Relaxed structures: BaAg2GeS4

In BaAg2GeS4, every Ba atom was replaced by Ca or Sr. Each began in the structure of BaAg2GeS4, and the atoms and the lattice relaxed within its symmetry.

BaAg2GeS4 (I222), relaxed in r2SCAN:
{"group": "I222", "cell": {"a": 6.744, "b": 7.035, "c": 8.06}, "sites": [["Ag", "4i", 0, 0, 0.3062], ["Ba", "2b", 0, 0.5, 0.5], ["Ge", "2d", 0, 0.5, 0], ["S", "8k", 0.1896, 0.3149, 0.1577]]}

CaAg2GeS4 (I222), relaxed in HISS+SOC:
{"group": "I222", "cell": {"a": 6.839, "b": 7.14, "c": 7.221}, "sites": [["Ag", "4g", 0, 0.2818, 0], ["Ca", "2b", 0, 0.5, 0.5], ["Ge", "2c", 0, 0, 0.5], ["S", "8k", 0.1848, 0.1813, 0.6735]]}

SrAg2GeS4 (I222), relaxed in HISS+SOC:
{"group": "I222", "cell": {"a": 6.823, "b": 6.883, "c": 7.701}, "sites": [["Ag", "4i", 0, 0, 0.2679], ["Ge", "2d", 0, 0.5, 0], ["S", "8k", 0.1872, 0.3138, 0.1621], ["Sr", "2b", 0, 0.5, 0.5]]}

SrAg2GeS4 (I222), held on the lattice of BaAg2GeS4, relaxed in r2SCAN:
{"group": "I222", "cell": {"a": 6.744, "b": 7.036, "c": 8.059}, "sites": [["Ag", "4i", 0, 0, 0.3098], ["Ge", "2d", 0, 0.5, 0], ["S", "8k", 0.189, 0.3157, 0.161], ["Sr", "2b", 0, 0.5, 0.5]]}

SrAg2GeS4 (I222), held on the lattice of BaAg2GeS4, relaxed in PBEsol:
{"group": "I222", "cell": {"a": 6.668, "b": 6.894, "c": 7.955}, "sites": [["Ag", "4i", 0, 0, 0.3095], ["Ge", "2d", 0, 0.5, 0], ["S", "8k", 0.1912, 0.3114, 0.1636], ["Sr", "2b", 0, 0.5, 0.5]]}
